MgSnZn2O4 (Cm)

This crystal was modelled from MgCdZn2O4 (Cm; itself made from ZnO by substitution) by replacing Cd by Sn.

VASP relaxed the cell in PBEsol, with PBE PAW potentials (O, Mg, Zn, Sn_d), a 520 eV cutoff, Gaussian smearing of 0.1 eV. A copy was also relaxed with the machine-learned potential MACE-MPA-0.

Computing times, on virtual CPUs of a shared server
Method | k-points | One run
PBEsol (VASP) | 12×8×12 | 2.9 min on 6 CPUs
MACE-MPA-0 | n/a | under 1 s on 1 CPU
One run is the wall time to compute the 8-atom cell from scratch, at fixed geometry with those k-points, plus any analysis of its bands, orbitals and charges, which differs between methods.

In PBEsol, the valence edge lies off the points of symmetry and was only roughly located, which at times puts the hole mass 10% or more off.

The crystal is monoclinic (Cm). Its primitive cell in POSCAR format:
MgSnZn2O4
1.0
0 3.3573 0
-2.7978 0 4.6908
3.7514 -1.6787 4.846
O Mg Zn Sn
4 1 2 1
Direct
0.9469 0.3883 0.8939
0.2297 0.4429 0.4593
0.4047 0.9044 0.8094
0.6722 0.9769 0.3444
0.7665 0.5754 0.5329
0.2306 0.0898 0.4611
0.4933 0.168 0.9867
0.0168 0.6937 0.0336

Mg has 4 O at 1.95 to 2.07 Å; Zn has 4 O at 1.92 to 2.10 Å; Sn has 4 O at 2.13 to 2.46 Å.

At 0 K, MACE-MPA-0 finds it unstable against strain.

Property | Method and value
Band gap (eV) | PBEsol gives 0.71
Formation energy (eV/atom) | PBEsol gives −1.603, MACE-MPA-0 gives −1.662
Volume per atom (Å³) | PBEsol gives 13.07, MACE-MPA-0 gives 13.74
Harmonic-mean electron mass (m_e) | PBEsol gives 0.670
Harmonic-mean hole mass (m_e) | PBEsol gives 1.16

In PBEsol the gap is indirect; the valence edge is mainly O p and Sn s; the conduction edge is mainly O p and Sn p.